Crystal record: Pb2TiTaO6 (P4/mmm)

Pb2TiTaO6 was modelled from Sr2BiTaO6 (P4/mmm; itself made from SrTiO3 by substitution) by replacing Sr by Pb, then replacing Bi by Ti.

Structure relaxed by PBE in the program VASP. Relaxed separately: the machine-learned potential MACE-MPA-0.

Computing times, on virtual CPUs of a shared server
Method | k-points | One run
PBE (VASP) | 8×8×4 | 4.9 min on 2 CPUs
r2SCAN (VASP) | 8×8×4 | 8.6 min on 4 CPUs
MACE-MPA-0 | n/a | under 1 s on 1 CPU
One run is the wall time to compute the 10-atom cell from scratch, at fixed geometry with those k-points, plus any analysis of its bands, orbitals and charges, which differs between methods.

The density of states is a broadened average over interpolated bands, and can be 20% or more from the value at the Fermi level itself. PBE often misses the gap of magnetic compounds like this one. Bulk Pb2TiTaO6 was computed with parallel spins. At its relaxed geometry under PBE, one antiparallel start ends within 15 meV per magnetic atom, so the true order is left open.

Property | PBE | MACE-MPA-0
Formation energy (eV/atom) | −2.217 | −2.361
Spin moment per atom (μB) | 0.06 | n/a
Volume per atom (Å³) | 13.16 | 13.27
Bulk modulus (GPa) | n/a | 158
Density of states at E_F (states/eV per atom) | 0.31 | n/a

It has no band gap in PBE, and the states at the Fermi level are mainly Ti d and Ta d.

At 0 K, MACE-MPA-0 finds it unstable, with imaginary vibration at the zone centre (down to 36i cm⁻¹).

The crystal is tetragonal (P4/mmm). Its primitive cell in extended XYZ format, in Å:
10
Lattice="4.0326 0 0 0 4.0326 0 0 0 8.0934" pbc="T T T"
O 0 2.016 0
O 2.016 0 0
O 2.016 2.016 6.059
O 0 2.016 4.047
O 2.016 0 4.047
O 2.016 2.016 2.035
Pb 0 0 6.257
Pb 0 0 1.836
Ta 2.016 2.016 4.047
Ti 2.016 2.016 0